Relaxed structures: Sc2ZnGeO6

In Sc2ZnGeO6, every Sc atom was replaced by Al, Ga or Y. Each began in the structure of Sc2ZnGeO6, and the atoms and the lattice relaxed within its symmetry.

Sc2ZnGeO6 (R3), relaxed in HSE06 (our DFT code):
{"group": "R3", "cell": {"a": 5.182, "c": 13.945}, "sites": [["Ge", "3a", 0, 0, 0.471], ["O", "9b", 0.0058, 0.3665, 0.2015], ["O", "9b", 0.0489, 0.6688, 0.0439], ["Sc", "3a", 0, 0, 0.2643], ["Sc", "3a", 0, 0, 0.7725], ["Zn", "3a", 0, 0, 0.996]]}

Sc2ZnGeO6 (R3), relaxed in optB86b-vdW (VASP):
{"group": "R3", "cell": {"a": 5.215, "c": 13.95}, "sites": [["Ge", "3a", 0, 0, 0.528], ["O", "9b", 0.0018, 0.7146, 0.623], ["O", "9b", 0.0323, 0.3361, 0.1306], ["Sc", "3a", 0, 0, 0.2288], ["Sc", "3a", 0, 0, 0.7364], ["Zn", "3a", 0, 0, 0.0058]]}

Sc2ZnGeO6 (R3), relaxed in r2SCAN+D3(BJ)-ATM (our DFT code):
{"group": "R3", "cell": {"a": 5.176, "c": 13.835}, "sites": [["Ge", "3a", 0, 0, 0.4717], ["O", "9b", 0.0037, 0.3689, 0.2033], ["O", "9b", 0.0502, 0.6726, 0.0444], ["Sc", "3a", 0, 0, 0.2635], ["Sc", "3a", 0, 0, 0.7703], ["Zn", "3a", 0, 0, 0.9913]]}

Sc2ZnGeO6 (R3), relaxed in HISS+SOC (our DFT code):
{"group": "R3", "cell": {"a": 5.162, "c": 13.88}, "sites": [["Ge", "3a", 0, 0, 0.5289], ["O", "9b", 0.0042, 0.7171, 0.6226], ["O", "9b", 0.0349, 0.3401, 0.1321], ["Sc", "3a", 0, 0, 0.2276], ["Sc", "3a", 0, 0, 0.7357], ["Zn", "3a", 0, 0, 0.0037]]}

Sc2ZnGeO6 (R3), relaxed in LDA (CP2K):
{"group": "R3", "cell": {"a": 5.134, "c": 13.682}, "sites": [["Ge", "3a", 0, 0, 0.4725], ["O", "9b", 0.0023, 0.368, 0.2034], ["O", "9b", 0.0495, 0.6708, 0.044], ["Sc", "3a", 0, 0, 0.2634], ["Sc", "3a", 0, 0, 0.7702], ["Zn", "3a", 0, 0, 0.9918]]}

Al2ZnGeO6 (R3), relaxed in HSE06 (our DFT code):
{"group": "R3", "cell": {"a": 4.876, "c": 13.233}, "sites": [["Al", "3a", 0, 0, 0.2706], ["Al", "3a", 0, 0, 0.7769], ["Ge", "3a", 0, 0, 0.4733], ["O", "9b", 0.0051, 0.3224, 0.8673], ["O", "9b", 0.0244, 0.6305, 0.0407], ["Zn", "3a", 0, 0, 0.9954]]}

Al2ZnGeO6 (R3), relaxed in optB86b-vdW (VASP):
{"group": "R3", "cell": {"a": 4.918, "c": 13.297}, "sites": [["Al", "3a", 0, 0, 0.2232], ["Al", "3a", 0, 0, 0.7294], ["Ge", "3a", 0, 0, 0.5258], ["O", "9b", 0.0186, 0.3446, 0.7995], ["O", "9b", 0.0606, 0.7039, 0.2935], ["Zn", "3a", 0, 0, 0.0028]]}

Al2ZnGeO6 (R3), relaxed in r2SCAN+D3(BJ)-ATM (our DFT code):
{"group": "R3", "cell": {"a": 4.872, "c": 13.205}, "sites": [["Al", "3a", 0, 0, 0.2708], ["Al", "3a", 0, 0, 0.7768], ["Ge", "3a", 0, 0, 0.4737], ["O", "9b", 0.0057, 0.322, 0.8675], ["O", "9b", 0.0237, 0.6308, 0.0404], ["Zn", "3a", 0, 0, 0.9954]]}

Al2ZnGeO6 (R3), relaxed in HISS+SOC (our DFT code):
{"group": "R3", "cell": {"a": 4.851, "c": 13.171}, "sites": [["Al", "3a", 0, 0, 0.2705], ["Al", "3a", 0, 0, 0.7767], ["Ge", "3a", 0, 0, 0.4733], ["O", "9b", 0.004, 0.3226, 0.8672], ["O", "9b", 0.025, 0.6316, 0.0409], ["Zn", "3a", 0, 0, 0.9954]]}

Ga2ZnGeO6 (R3), relaxed in r2SCAN (our DFT code):
{"group": "R3", "cell": {"a": 4.995, "c": 13.502}, "sites": [["Ga", "3a", 0, 0, 0.2264], ["Ga", "3a", 0, 0, 0.7343], ["Ge", "3a", 0, 0, 0.5281], ["O", "9b", 0.008, 0.3525, 0.7972], ["O", "9b", 0.0522, 0.6852, 0.2904], ["Zn", "3a", 0, 0, 0.0082]]}

Ga2ZnGeO6 (R3), relaxed in optB86b-vdW (VASP):
{"group": "R3", "cell": {"a": 5.041, "c": 13.57}, "sites": [["Ga", "3a", 0, 0, 0.2651], ["Ga", "3a", 0, 0, 0.7731], ["Ge", "3a", 0, 0, 0.4723], ["O", "9b", 0.0185, 0.7192, 0.3759], ["O", "9b", 0.0206, 0.3427, 0.5363], ["Zn", "3a", 0, 0, 0.9927]]}

Ga2ZnGeO6 (R3), relaxed in r2SCAN+D3(BJ)-ATM (our DFT code):
{"group": "R3", "cell": {"a": 4.987, "c": 13.471}, "sites": [["Ga", "3a", 0, 0, 0.2265], ["Ga", "3a", 0, 0, 0.7343], ["Ge", "3a", 0, 0, 0.528], ["O", "9b", 0.0082, 0.3527, 0.7971], ["O", "9b", 0.0521, 0.6851, 0.2905], ["Zn", "3a", 0, 0, 0.0084]]}

Ga2ZnGeO6 (R3), relaxed in HISS+SOC (our DFT code):
{"group": "R3", "cell": {"a": 4.96, "c": 13.43}, "sites": [["Ga", "3a", 0, 0, 0.2265], ["Ga", "3a", 0, 0, 0.7345], ["Ge", "3a", 0, 0, 0.5282], ["O", "9b", 0.0062, 0.3508, 0.7977], ["O", "9b", 0.0532, 0.6857, 0.29], ["Zn", "3a", 0, 0, 0.0076]]}

Y2ZnGeO6 (R3), relaxed in PBEsol (our DFT code):
{"group": "R3", "cell": {"a": 5.415, "c": 13.422}, "sites": [["Ge", "3a", 0, 0, 0.5257], ["O", "9b", 0.0333, 0.6187, 0.2835], ["O", "9b", 0.0722, 0.3383, 0.1222], ["Y", "3a", 0, 0, 0.2494], ["Y", "3a", 0, 0, 0.7516], ["Zn", "3a", 0, 0, 0.0164]]}

Y2ZnGeO6 (R3), relaxed in r2SCAN (our DFT code):
{"group": "R3", "cell": {"a": 5.425, "c": 13.376}, "sites": [["Ge", "3a", 0, 0, 0.4742], ["O", "9b", 0.0075, 0.4095, 0.212], ["O", "9b", 0.0839, 0.7185, 0.051], ["Y", "3a", 0, 0, 0.2466], ["Y", "3a", 0, 0, 0.7481], ["Zn", "3a", 0, 0, 0.9822]]}

Y2ZnGeO6 (R3), relaxed in optB86b-vdW (VASP):
{"group": "R3", "cell": {"a": 5.452, "c": 13.438}, "sites": [["Ge", "3a", 0, 0, 0.5254], ["O", "9b", 0.0337, 0.6193, 0.2833], ["O", "9b", 0.0722, 0.339, 0.1219], ["Y", "3a", 0, 0, 0.2505], ["Y", "3a", 0, 0, 0.7525], ["Zn", "3a", 0, 0, 0.0162]]}

Y2ZnGeO6 (R3), relaxed in r2SCAN+D3(BJ)-ATM (our DFT code):
{"group": "R3", "cell": {"a": 5.418, "c": 13.274}, "sites": [["Ge", "3a", 0, 0, 0.5256], ["O", "9b", 0.0316, 0.6139, 0.282], ["O", "9b", 0.0768, 0.3411, 0.1206], ["Y", "3a", 0, 0, 0.2536], ["Y", "3a", 0, 0, 0.7547], ["Zn", "3a", 0, 0, 0.0183]]}

Y2ZnGeO6 (R3), relaxed in HISS+SOC (our DFT code):
{"group": "R3", "cell": {"a": 5.392, "c": 13.438}, "sites": [["Ge", "3a", 0, 0, 0.5262], ["O", "9b", 0.0335, 0.6163, 0.2828], ["O", "9b", 0.0756, 0.342, 0.1231], ["Y", "3a", 0, 0, 0.2488], ["Y", "3a", 0, 0, 0.7508], ["Zn", "3a", 0, 0, 0.0166]]}

Y2ZnGeO6 (R3), relaxed in LDA (CP2K):
{"group": "R3", "cell": {"a": 5.372, "c": 13.154}, "sites": [["Ge", "3a", 0, 0, 0.475], ["O", "9b", 0.006, 0.4077, 0.2121], ["O", "9b", 0.0827, 0.7154, 0.0503], ["Y", "3a", 0, 0, 0.2461], ["Y", "3a", 0, 0, 0.7481], ["Zn", "3a", 0, 0, 0.9837]]}

Al2ZnGeO6 (R3), held on the lattice of Sc2ZnGeO6, relaxed in HSE06 (our DFT code):
{"group": "R3", "cell": {"a": 5.182, "c": 13.945}, "sites": [["Al", "3a", 0, 0, 0.2214], ["Al", "3a", 0, 0, 0.7349], ["Ge", "3a", 0, 0, 0.5326], ["O", "9b", 0.0038, 0.3276, 0.8099], ["O", "9b", 0.0651, 0.7032, 0.2936], ["Zn", "3a", 0, 0, 0.9605]]}

Al2ZnGeO6 (R3), held on the lattice of Sc2ZnGeO6, relaxed in PBEsol (our DFT code):
{"group": "R3", "cell": {"a": 5.18, "c": 13.859}, "sites": [["Al", "3a", 0, 0, 0.2657], ["Al", "3a", 0, 0, 0.7793], ["Ge", "3a", 0, 0, 0.4689], ["O", "9b", 0.0093, 0.3347, 0.8585], ["O", "9b", 0.028, 0.6318, 0.0389], ["Zn", "3a", 0, 0, 0.0338]]}

Al2ZnGeO6 (R3), held on the lattice of Sc2ZnGeO6, relaxed in r2SCAN (our DFT code):
{"group": "R3", "cell": {"a": 5.185, "c": 13.891}, "sites": [["Al", "3a", 0, 0, 0.2652], ["Al", "3a", 0, 0, 0.7791], ["Ge", "3a", 0, 0, 0.4688], ["O", "9b", 0.0081, 0.3352, 0.8587], ["O", "9b", 0.0283, 0.6315, 0.0398], ["Zn", "3a", 0, 0, 0.0314]]}

Al2ZnGeO6 (R3), held on the lattice of Sc2ZnGeO6, relaxed in optB86b-vdW (VASP):
{"group": "R3", "cell": {"a": 5.215, "c": 13.95}, "sites": [["Al", "3a", 0, 0, 0.2658], ["Al", "3a", 0, 0, 0.7791], ["Ge", "3a", 0, 0, 0.4701], ["O", "9b", 0.0013, 0.3431, 0.5268], ["O", "9b", 0.0276, 0.6308, 0.0396], ["Zn", "3a", 0, 0, 0.0258]]}

Al2ZnGeO6 (R3), held on the lattice of Sc2ZnGeO6, relaxed in r2SCAN+D3(BJ)-ATM (our DFT code):
{"group": "R3", "cell": {"a": 5.176, "c": 13.835}, "sites": [["Al", "3a", 0, 0, 0.2208], ["Al", "3a", 0, 0, 0.7345], ["Ge", "3a", 0, 0, 0.5305], ["O", "9b", 0.0072, 0.3336, 0.8068], ["O", "9b", 0.0631, 0.7015, 0.2934], ["Zn", "3a", 0, 0, 0.9736]]}

Al2ZnGeO6 (R3), held on the lattice of Sc2ZnGeO6, relaxed in HISS+SOC (our DFT code):
{"group": "R3", "cell": {"a": 5.162, "c": 13.881}, "sites": [["Al", "3a", 0, 0, 0.2649], ["Al", "3a", 0, 0, 0.7787], ["Ge", "3a", 0, 0, 0.468], ["O", "9b", 0.0066, 0.3377, 0.8577], ["O", "9b", 0.0296, 0.6322, 0.0404], ["Zn", "3a", 0, 0, 0.0343]]}
